Computed properties of Ba2AgIrS4 (C2/m)

Ba2AgIrS4 was derived from BaIrO2 (Cmcm) by replacing O by S, then making a 1 + 1 superlattice of Ir and Ag (001) planes (on the ordered crystal's own axes).

Our DFT code relaxed the cell in r2SCAN, with our DFT code's soft PAW datasets, plane waves to 500 eV, Gaussian smearing of 0.1 eV. A copy was also relaxed with the hybrid HSE06 (our DFT code), PBEsol (our DFT code) and the hybrid HSE12+SOC (our DFT code).

Computing times, on virtual CPUs of a shared AMD EPYC server
Method | k-points | One run
r2SCAN (our DFT code) | 7×6×6 | 97 s on 1 CPU
r2SCAN (VASP) | 7×6×6 | not given
PBEsol (our DFT code) | 7×6×6 | 60 s on 1 CPU
TM (VASP) | 7×6×6 | not given
r2SCAN+rVV10 (our DFT code) | 7×6×6 | 55 s on 1 CPU
HSE06 (our DFT code) | 7×6×6 | 53 s on 8 CPUs
HSE12+SOC (our DFT code) | 7×6×6 | 11 min on 16 CPUs
One run is the wall time to compute the 8-atom cell from scratch, at fixed geometry with those k-points, plus any analysis of its bands, orbitals and charges, which differs between methods.

The formation energy's elemental references include the S8 molecule. HSE06 tends to make a metal's bands too wide and its moments too large, so a GGA is often nearer to measurement. HSE12 is a refit of the screened hybrid HSE06, with more exact exchange. The density of states is a broadened average over interpolated bands, and can be 20% or more from the value at the Fermi level itself.

Property | Method and value
Formation energy (eV/atom) | r2SCAN gives −1.211, HSE06 gives −1.103, PBEsol gives −1.056
Volume per atom (Å³) | r2SCAN gives 25.88, HSE06 gives 25.96, PBEsol gives 24.61, HSE12+SOC gives 26.51
Bulk modulus (GPa) | PBEsol gives 46
Density of states within 0.4 eV of E_F (states/eV per atom) | r2SCAN gives 0.77, HSE06 gives 0.47, PBEsol gives 0.74
Shear modulus (GPa) | PBEsol gives 20
Debye temperature from elasticity (K) | PBEsol gives 212

It has no band gap in r2SCAN, and the states at the Fermi level are mainly S p and Ir d. It has none in HSE06 either.

At 0 K, PBEsol finds no imaginary vibration at the zone centre.

The crystal is monoclinic (C2/m). Its primitive cell in extended XYZ format, in Å:
8
Lattice="-0.1322 0.0805 -5.562 2.8257 -5.7541 0.151 -6.4092 -0.1306 -0.151" pbc="T T T"
S -1.92 -0.773 -4.291
S -1.796 -5.031 -1.271
S 0.062 -1.98 -1.271
S -3.778 -3.824 -4.291
Ba -0.521 -3.716 -4.151
Ba -3.194 -2.088 -1.411
Ag -0.066 0.04 -2.781
Ir 0 0 0